Relaxed structures: LuNiSb

In LuNiSb, one Lu atom in 8 was replaced by Sc, Zr or Hf. All runs used one cell of 24 atoms, in which the atoms and the lattice relaxed.

Sc substituting for Lu in LuNiSb (F-43m), 1 in 8, relaxed in PBEsol (VASP):
{"group": "F-43m", "cell": {"a": 12.333}, "sites": [["Lu", "4c", 0.25, 0.25, 0.25], ["Lu", "24f", 0, 0, 0.2499], ["Ni", "16e", 0.125, 0.125, 0.125], ["Ni", "16e", 0.1269, 0.1269, 0.6269], ["Sb", "4a", 0, 0, 0], ["Sb", "4b", 0, 0, 0.5], ["Sb", "24g", 0.0016, 0.25, 0.75], ["Sc", "4d", 0.25, 0.25, 0.75]]}

Zr substituting for Lu in LuNiSb (F-43m), 1 in 8, relaxed in PBEsol (VASP):
{"group": "F-43m", "cell": {"a": 12.336}, "sites": [["Lu", "4c", 0.25, 0.25, 0.25], ["Lu", "24f", 0, 0, 0.2495], ["Ni", "16e", 0.125, 0.125, 0.125], ["Ni", "16e", 0.1283, 0.1283, 0.6283], ["Sb", "4a", 0, 0, 0], ["Sb", "4b", 0, 0, 0.5], ["Sb", "24g", 0.0002, 0.25, 0.75], ["Zr", "4d", 0.25, 0.25, 0.75]]}

Hf substituting for Lu in LuNiSb (F-43m), 1 in 8, relaxed in PBEsol (VASP):
{"group": "F-43m", "cell": {"a": 12.323}, "sites": [["Hf", "4d", 0.25, 0.25, 0.75], ["Lu", "4c", 0.25, 0.25, 0.25], ["Lu", "24f", 0, 0, 0.2496], ["Ni", "16e", 0.125, 0.125, 0.125], ["Ni", "16e", 0.1292, 0.1292, 0.6292], ["Sb", "4a", 0, 0, 0], ["Sb", "4b", 0, 0, 0.5], ["Sb", "24g", 0.0006, 0.25, 0.75]]}
